Relaxed structures: HfTiN2

Films of HfTiN2 with (100) faces were cut to different thicknesses. Each has the bulk's composition, and bare surfaces. Indices refer to the conventional cell of the ordered crystal (C2/m). On the cubic axes of the simpler crystal in which Ti and Hf aren't told apart, (100) is of the type {110}. The in-plane lattice was held at the bulk's, and all atoms relaxed.

HfTiN2 (C2/m), relaxed in r2SCAN (VASP):
{"group": "C2/m", "cell": {"a": 10.326, "b": 3.113, "c": 8.79, "beta": 115.47}, "sites": [["Hf", "2a", 0, 0, 0], ["Hf", "4i", 0.1641, 0.5, 0.8202], ["N", "4i", 0.0046, 0, 0.2547], ["N", "4i", 0.1663, 0.5, 0.5792], ["N", "4i", 0.168, 0.5, 0.0847], ["Ti", "2c", 0, 0, 0.5], ["Ti", "4i", 0.1682, 0.5, 0.3463]]}

HfTiN2 (C2/m), relaxed in PBEsol (Quantum ESPRESSO):
{"group": "C2/m", "cell": {"a": 10.258, "b": 3.095, "c": 8.727, "beta": 115.38}, "sites": [["Hf", "2a", 0, 0, 0], ["Hf", "4i", 0.1631, 0.5, 0.8213], ["N", "4i", 0.0073, 0, 0.2579], ["N", "4i", 0.1656, 0.5, 0.5776], ["N", "4i", 0.1685, 0.5, 0.0866], ["Ti", "2c", 0, 0, 0.5], ["Ti", "4i", 0.169, 0.5, 0.3449]]}

The (100) surface of HfTiN2 (C2/m), 4.6 Å film, relaxed in r2SCAN (VASP):
12
Lattice="8.7907 0 0 0 3.1132 0 0 0 16.1294" pbc="T T F"
Hf 8.542 0 6.385
N 2.532 0 6.608
N 6.521 0 6.579
Ti 4.456 0 6.852
N 8.761 1.557 7.9
Hf 2.216 1.557 8.065
Ti 6.611 1.557 8.065
N 4.461 1.557 8.229
Ti 8.767 0 9.277
N 1.899 0 9.521
N 6.701 0 9.551
Hf 4.68 0 9.744

The (100) surface of HfTiN2 (C2/m), 4.6 Å film, relaxed in PBEsol (Quantum ESPRESSO):
12
Lattice="8.727 0 0 0 3.0953 0 0 0 16.1294" pbc="T T F"
Hf 8.578 0 6.464
N 2.429 0 6.571
N 6.495 0 6.59
Ti 4.42 0 6.811
N 8.694 1.548 7.967
Hf 2.2 1.548 8.065
Ti 6.563 1.548 8.065
N 4.432 1.548 8.162
Ti 8.706 0 9.318
N 6.631 0 9.54
N 1.971 0 9.558
Hf 4.548 0 9.665

The (100) surface of HfTiN2 (C2/m), 9.3 Å film, relaxed in r2SCAN (VASP):
24
Lattice="8.7907 0 0 0 3.1132 0 0 0 20.761" pbc="T T F"
N 2.146 0 6.53
Hf 8.742 0 6.534
N 6.589 0 6.626
Ti 4.628 0 6.718
Hf 2.261 1.557 7.883
N 4.466 1.557 8.039
N 8.786 1.557 8.034
Ti 6.622 1.557 8.053
N 2.217 0 9.578
Hf 4.515 0 9.605
N 6.672 0 9.647
Ti 8.707 0 9.552
N 8.766 1.557 11.114
Hf 2.132 1.557 11.156
N 4.43 1.557 11.183
Ti 6.731 1.557 11.209
Ti 0.025 0 12.708
N 2.181 0 12.722
N 6.652 0 12.727
Hf 4.386 0 12.878
Ti 2.019 1.557 14.043
N 0.058 1.557 14.135
N 4.501 1.557 14.231
Hf 6.696 1.557 14.227

The (100) surface of HfTiN2 (C2/m), 9.3 Å film, relaxed in PBEsol (Quantum ESPRESSO):
24
Lattice="8.727 0 0 0 3.0953 0 0 0 20.761" pbc="T T F"
N 2.165 0 6.523
N 6.53 0 6.637
Hf 8.68 0 6.578
Ti 4.558 0 6.739
Hf 2.244 1.548 7.912
N 4.445 1.548 8.032
Ti 6.569 1.548 8.064
N 8.713 1.548 8.057
N 2.186 0 9.579
Hf 4.475 0 9.606
N 6.631 0 9.647
Ti 8.658 0 9.564
N 8.695 1.548 11.114
Hf 2.124 1.548 11.155
N 4.413 1.548 11.182
Ti 6.669 1.548 11.197
Ti 0.03 0 12.697
N 2.154 0 12.729
N 6.613 0 12.704
Hf 4.355 0 12.849
Ti 2.041 1.548 14.022
N 0.069 1.548 14.124
N 4.434 1.548 14.238
Hf 6.647 1.548 14.183

The (100) surface of HfTiN2 (C2/m), 13.9 Å film, relaxed in r2SCAN (VASP):
36
Lattice="8.7907 0 0 0 3.1132 0 0 0 25.3925" pbc="T T F"
N 2.162 0 6.527
Hf 8.74 0 6.514
N 6.594 0 6.622
Ti 4.623 0 6.71
Hf 2.255 1.557 7.87
N 0.003 1.557 8.02
N 4.471 1.557 8.002
Ti 6.635 1.557 8.037
N 2.217 0 9.59
Hf 4.522 0 9.576
N 6.677 0 9.63
Ti 8.713 0 9.552
N 8.788 1.557 11.132
Hf 2.117 1.557 11.155
N 4.433 1.557 11.156
Ti 6.75 1.557 11.187
Ti 0.036 0 12.696
N 2.216 0 12.713
Hf 4.432 0 12.696
N 6.647 0 12.679
Ti 2.113 1.557 14.205
N 4.43 1.557 14.236
Hf 6.746 1.557 14.238
N 0.075 1.557 14.261
Ti 0.15 0 15.841
N 2.186 0 15.763
Hf 4.341 0 15.817
N 6.646 0 15.802
N 0.07 1.557 17.372
Ti 2.228 1.557 17.355
N 4.392 1.557 17.391
Hf 6.608 1.557 17.523
Ti 4.24 0 18.683
N 2.269 0 18.77
Hf 0.123 0 18.879
N 6.701 0 18.866

The (100) surface of HfTiN2 (C2/m), 13.9 Å film, relaxed in PBEsol (Quantum ESPRESSO):
36
Lattice="8.727 0 0 0 3.0953 0 0 0 25.3925" pbc="T T F"
N 2.177 0 6.529
N 6.536 0 6.639
Hf 8.684 0 6.578
Ti 4.553 0 6.737
Hf 2.242 1.548 7.914
N 4.449 1.548 8.003
Ti 6.578 1.548 8.053
N 8.719 1.548 8.056
N 2.184 0 9.604
Hf 4.477 0 9.588
N 6.635 0 9.636
Ti 8.669 0 9.578
N 8.713 1.548 11.144
Hf 2.117 1.548 11.174
N 4.416 1.548 11.156
Ti 6.684 1.548 11.181
Ti 0.036 0 12.696
N 2.181 0 12.74
Hf 4.399 0 12.696
N 6.617 0 12.652
N 0.086 1.548 14.249
Ti 2.115 1.548 14.212
N 4.383 1.548 14.236
Hf 6.682 1.548 14.219
Ti 0.13 0 15.815
N 2.164 0 15.757
Hf 4.321 0 15.804
N 6.615 0 15.789
N 0.08 1.548 17.337
Ti 2.221 1.548 17.339
N 4.349 1.548 17.389
Hf 6.557 1.548 17.479
Ti 4.246 0 18.655
Hf 0.114 0 18.815
N 2.263 0 18.754
N 6.622 0 18.864
